Relaxed structures: SnPtS4

A uniaxial stress strained SnPtS4 along [001]. Positive strain is tensile. The atoms and the rest of the lattice relaxed, so that the only stress is the imposed one.

SnPtS4 (P-4m2), +1% uniaxial strain along [001], relaxed in HSE06 (VASP):
{"group": "P-4m2", "cell": {"a": 7.198, "c": 10.19}, "sites": [["Pt", "4j", 0, 0.2489, 0.3784], ["S", "4j", 0, 0.2185, 0.6103], ["S", "4j", 0, 0.2488, 0.1451], ["S", "4k", 0.217, 0.5, 0.3782], ["S", "4k", 0.2503, 0.5, 0.8761], ["Sn", "4k", 0.2483, 0.5, 0.1273]]}

SnPtS4 (P-4m2), +1% uniaxial strain along [001], relaxed in PBEsol (VASP):
{"group": "P-4m2", "cell": {"a": 7.183, "c": 10.117}, "sites": [["Pt", "4j", 0, 0.2492, 0.378], ["S", "4j", 0, 0.2196, 0.6116], ["S", "4j", 0, 0.245, 0.1437], ["S", "4k", 0.2176, 0.5, 0.3799], ["S", "4k", 0.2468, 0.5, 0.8732], ["Sn", "4k", 0.2481, 0.5, 0.1261]]}

SnPtS4 (P-4m2), +1% uniaxial strain along [001], relaxed in r2SCAN (VASP):
{"group": "P-4m2", "cell": {"a": 7.223, "c": 10.193}, "sites": [["Pt", "4j", 0, 0.2491, 0.3782], ["S", "4j", 0, 0.2202, 0.6114], ["S", "4j", 0, 0.2477, 0.1437], ["S", "4k", 0.2186, 0.5, 0.3792], ["S", "4k", 0.2493, 0.5, 0.8747], ["Sn", "4k", 0.2483, 0.5, 0.1269]]}

SnPtS4 (P-4m2), +2% uniaxial strain along [001], relaxed in HSE06 (VASP):
{"group": "P-4m2", "cell": {"a": 7.178, "c": 10.291}, "sites": [["Pt", "4j", 0, 0.2489, 0.3785], ["S", "4j", 0, 0.2197, 0.6085], ["S", "4j", 0, 0.2479, 0.1471], ["S", "4k", 0.2182, 0.5, 0.3767], ["S", "4k", 0.2492, 0.5, 0.8779], ["Sn", "4k", 0.2485, 0.5, 0.1276]]}

SnPtS4 (P-4m2), +2% uniaxial strain along [001], relaxed in PBEsol (VASP):
{"group": "P-4m2", "cell": {"a": 7.165, "c": 10.217}, "sites": [["Pt", "4j", 0, 0.2492, 0.378], ["S", "4j", 0, 0.2207, 0.6098], ["S", "4j", 0, 0.2441, 0.1458], ["S", "4k", 0.2187, 0.5, 0.3784], ["S", "4k", 0.2456, 0.5, 0.8752], ["Sn", "4k", 0.2483, 0.5, 0.1263]]}

SnPtS4 (P-4m2), +2% uniaxial strain along [001], relaxed in r2SCAN (VASP):
{"group": "P-4m2", "cell": {"a": 7.203, "c": 10.294}, "sites": [["Pt", "4j", 0, 0.2491, 0.3782], ["S", "4j", 0, 0.2214, 0.6097], ["S", "4j", 0, 0.2468, 0.1457], ["S", "4k", 0.2198, 0.5, 0.3777], ["S", "4k", 0.2482, 0.5, 0.8766], ["Sn", "4k", 0.2485, 0.5, 0.1272]]}

SnPtS4 (P-4m2), +3% uniaxial strain along [001], relaxed in HSE06 (VASP):
{"group": "P-4m2", "cell": {"a": 7.16, "c": 10.392}, "sites": [["Pt", "4j", 0, 0.2489, 0.3786], ["S", "4j", 0, 0.2208, 0.6068], ["S", "4j", 0, 0.2471, 0.1491], ["S", "4k", 0.2193, 0.5, 0.3754], ["S", "4k", 0.2481, 0.5, 0.8798], ["Sn", "4k", 0.2487, 0.5, 0.1279]]}

SnPtS4 (P-4m2), +3% uniaxial strain along [001], relaxed in PBEsol (VASP):
{"group": "P-4m2", "cell": {"a": 7.147, "c": 10.318}, "sites": [["Pt", "4j", 0, 0.2492, 0.378], ["S", "4j", 0, 0.2218, 0.6081], ["S", "4j", 0, 0.2432, 0.1479], ["S", "4k", 0.2197, 0.5, 0.3769], ["S", "4k", 0.2445, 0.5, 0.8772], ["Sn", "4k", 0.2484, 0.5, 0.1265]]}

SnPtS4 (P-4m2), +3% uniaxial strain along [001], relaxed in r2SCAN (VASP):
{"group": "P-4m2", "cell": {"a": 7.185, "c": 10.395}, "sites": [["Pt", "4j", 0, 0.2491, 0.3783], ["S", "4j", 0, 0.2225, 0.608], ["S", "4j", 0, 0.2459, 0.1477], ["S", "4k", 0.2209, 0.5, 0.3763], ["S", "4k", 0.2471, 0.5, 0.8785], ["Sn", "4k", 0.2487, 0.5, 0.1274]]}

SnPtS4 (P-4m2), +3% uniaxial strain along [001], other dimensions held, relaxed in HSE06 (VASP):
{"group": "P-4m2", "cell": {"a": 7.217, "c": 10.392}, "sites": [["Pt", "4j", 0, 0.2489, 0.3788], ["S", "4j", 0, 0.2182, 0.6071], ["S", "4j", 0, 0.2493, 0.1492], ["S", "4k", 0.2165, 0.5, 0.3759], ["S", "4k", 0.2506, 0.5, 0.8796], ["Sn", "4k", 0.2486, 0.5, 0.128]]}

SnPtS4 (P-4m2), +3% uniaxial strain along [001], other dimensions held, relaxed in PBEsol (VASP):
{"group": "P-4m2", "cell": {"a": 7.202, "c": 10.318}, "sites": [["Pt", "4j", 0, 0.2492, 0.3783], ["S", "4j", 0, 0.2192, 0.6084], ["S", "4j", 0, 0.2454, 0.1481], ["S", "4k", 0.2169, 0.5, 0.3775], ["S", "4k", 0.2469, 0.5, 0.877], ["Sn", "4k", 0.2484, 0.5, 0.1267]]}

SnPtS4 (P-4m2), +3% uniaxial strain along [001], other dimensions held, relaxed in r2SCAN (VASP):
{"group": "P-4m2", "cell": {"a": 7.243, "c": 10.395}, "sites": [["Pt", "4j", 0, 0.2491, 0.3785], ["S", "4j", 0, 0.2199, 0.6083], ["S", "4j", 0, 0.2481, 0.1478], ["S", "4k", 0.218, 0.5, 0.3768], ["S", "4k", 0.2495, 0.5, 0.8783], ["Sn", "4k", 0.2486, 0.5, 0.1275]]}
